Tetragonal ScRu2GeP from first principles

This crystal was derived from LaRu2GeP (I4mm) by replacing La by Sc.

Our DFT code relaxed the cell in r2SCAN, with our DFT code's soft PAW datasets, plane waves to 500 eV, Gaussian smearing of 0.1 eV. A copy was also relaxed with the hybrid HSE06 (our DFT code) and PBEsol (our DFT code).

Computing times, on virtual CPUs of a shared AMD EPYC server
Method | k-points | One run
r2SCAN (our DFT code) | 10×10×10 | 47 s on 1 CPU
r2SCAN (VASP) | 10×10×10 | not given
PBEsol (our DFT code) | 10×10×10 | 47 s on 1 CPU
TPSS (VASP) | 10×10×10 | not given
TM (VASP) | 10×10×10 | not given
HSE06 (our DFT code) | 8×8×8 | 57 s on 4 CPUs
PBEsol+DMFT (w2dynamics) | 12×12×12 | not given
One run is the wall time to compute the 5-atom cell from scratch, at fixed geometry with those k-points, plus any analysis of its bands, orbitals and charges, which differs between methods. DMFT's k-points and times are for primitive cells, which can have fewer atoms, and one run covers its bands and all the iterations of its loop.

The formation energy's elemental references include orthorhombic P. HSE06 tends to make a metal's bands too wide and its moments too large, so a GGA is often nearer to measurement. The density of states is a broadened average over interpolated bands, and can be 20% or more from the value at the Fermi level itself.

The crystal is tetragonal (I4mm). Its primitive cell in JSON:
{"lattice_angstrom": [[-4.0785, 0.0, 0.0], [0.0, -4.0785, 0.0], [2.0392, 2.0392, 4.7256]], "species": ["P", "Ge", "Ru", "Ru", "Sc"], "fractional": [[0.3705, 0.3705, 0.741], [0.6213, 0.6213, 0.2426], [0.7606, 0.2606, 0.5213], [0.2606, 0.7606, 0.5213], [0.9995, 0.9995, 0.999]]}

Property | Method and value
Formation energy (eV/atom) | r2SCAN gives −0.853, HSE06 gives −0.975, PBEsol gives −0.820
Volume per atom (Å³) | r2SCAN gives 15.72, HSE06 gives 15.54, PBEsol gives 15.51
Bulk modulus (GPa) | HSE06 gives 186, PBEsol gives 180
Density of states at E_F (states/eV per atom) | r2SCAN gives 0.33, HSE06 gives 0.27, PBEsol gives 0.35
Shear modulus (GPa) | HSE06 gives 87, PBEsol gives 77
Debye temperature from elasticity (K) | HSE06 gives 454, PBEsol gives 427

It has no band gap in r2SCAN, and the states at the Fermi level are mainly Ru d and Sc d. It has none in HSE06 either. Dynamical mean-field theory (PBEsol+DMFT in w2dynamics; U = 4.7 eV and J = 0.62 eV on Ru d; a static U of 2 eV on P p) describes the paramagnet at 600 K. Such results depend on U and J, and some true Mott insulators stay metals. The paramagnet is a Fermi liquid. It has a mass enhancement of 1.1 and no large unscreened d moment.

At 0 K, r2SCAN finds no imaginary vibration at the zone centre.